Relaxed structures: Zr4ZnGa

In Zr4ZnGa, a fraction x of the Zn atoms was replaced by Cd. Every composition used one cell of 12 atoms with 2 of these sites, and the atoms and the lattice relaxed.

Zr4ZnGa (I422), relaxed in LDA (VASP):
{"group": "I422", "cell": {"a": 6.822, "c": 4.884}, "sites": [["Ga", "2b", 0, 0, 0.5], ["Zn", "2a", 0, 0, 0], ["Zr", "8j", 0.1532, 0.3468, 0.75]]}

Zr4ZnGa (I422), relaxed in OFR2 (VASP):
{"group": "I422", "cell": {"a": 6.877, "c": 4.993}, "sites": [["Ga", "2b", 0, 0, 0.5], ["Zn", "2a", 0, 0, 0], ["Zr", "8j", 0.1527, 0.3473, 0.75]]}

Zr4ZnGa (I422), relaxed in HSEsol (our DFT code):
{"group": "I422", "cell": {"a": 6.916, "c": 4.931}, "sites": [["Ga", "2b", 0, 0, 0.5], ["Zn", "2a", 0, 0, 0], ["Zr", "8j", 0.1518, 0.3482, 0.75]]}

Zr8ZnCdGa2 (P422), relaxed in PBEsol (our DFT code):
{"group": "P422", "cell": {"a": 6.848, "c": 5.141}, "sites": [["Cd", "1a", 0, 0, 0], ["Ga", "1b", 0, 0, 0.5], ["Ga", "1c", 0.5, 0.5, 0], ["Zn", "1d", 0.5, 0.5, 0.5], ["Zr", "8p", 0.1553, 0.3528, 0.7432]]}

Zr8ZnCdGa2 (P422), relaxed in LDA (VASP):
{"group": "P422", "cell": {"a": 6.803, "c": 5.076}, "sites": [["Cd", "1a", 0, 0, 0], ["Ga", "1b", 0, 0, 0.5], ["Ga", "1c", 0.5, 0.5, 0], ["Zn", "1d", 0.5, 0.5, 0.5], ["Zr", "8p", 0.1554, 0.3528, 0.7432]]}

Zr8ZnCdGa2 (P422), relaxed in OFR2 (VASP):
{"group": "P422", "cell": {"a": 6.856, "c": 5.188}, "sites": [["Cd", "1a", 0, 0, 0], ["Ga", "1b", 0, 0, 0.5], ["Ga", "1c", 0.5, 0.5, 0], ["Zn", "1d", 0.5, 0.5, 0.5], ["Zr", "8p", 0.1555, 0.3528, 0.7431]]}

Zr8ZnCdGa2 (P422), relaxed in r2SCAN+SOC (our DFT code):
{"group": "P422", "cell": {"a": 6.917, "c": 5.211}, "sites": [["Cd", "1a", 0, 0, 0], ["Ga", "1b", 0, 0, 0.5], ["Ga", "1c", 0.5, 0.5, 0], ["Zn", "1d", 0.5, 0.5, 0.5], ["Zr", "8p", 0.1552, 0.353, 0.7435]]}

Zr8ZnCdGa2 (P422), relaxed in HSE06 (our DFT code):
{"group": "P422", "cell": {"a": 6.982, "c": 5.134}, "sites": [["Cd", "1a", 0, 0, 0], ["Ga", "1b", 0, 0, 0.5], ["Ga", "1c", 0.5, 0.5, 0], ["Zn", "1d", 0.5, 0.5, 0.5], ["Zr", "8p", 0.1537, 0.3534, 0.7446]]}

Zr8ZnCdGa2 (P422), relaxed in HSEsol (our DFT code):
{"group": "P422", "cell": {"a": 6.929, "c": 5.067}, "sites": [["Cd", "1a", 0, 0, 0], ["Ga", "1b", 0, 0, 0.5], ["Ga", "1c", 0.5, 0.5, 0], ["Zn", "1d", 0.5, 0.5, 0.5], ["Zr", "8p", 0.1539, 0.353, 0.7447]]}

Zr4CdGa (I422), relaxed in r2SCAN (our DFT code):
{"group": "I422", "cell": {"a": 6.968, "c": 5.292}, "sites": [["Cd", "2a", 0, 0, 0], ["Ga", "2b", 0, 0, 0.5], ["Zr", "8j", 0.1496, 0.3504, 0.75]]}

Zr4CdGa (I422), relaxed in PBEsol (our DFT code):
{"group": "I422", "cell": {"a": 6.903, "c": 5.21}, "sites": [["Cd", "2a", 0, 0, 0], ["Ga", "2b", 0, 0, 0.5], ["Zr", "8j", 0.1496, 0.3504, 0.75]]}

Zr4CdGa (I422), relaxed in r2SCAN+SOC (our DFT code):
{"group": "I422", "cell": {"a": 6.981, "c": 5.268}, "sites": [["Cd", "2a", 0, 0, 0], ["Ga", "2b", 0, 0, 0.5], ["Zr", "8j", 0.1495, 0.3505, 0.75]]}

Zr4CdGa (I422), relaxed in HSE06 (our DFT code):
{"group": "I422", "cell": {"a": 7.034, "c": 5.203}, "sites": [["Cd", "2a", 0, 0, 0], ["Ga", "2b", 0, 0, 0.5], ["Zr", "8j", 0.1488, 0.3512, 0.75]]}
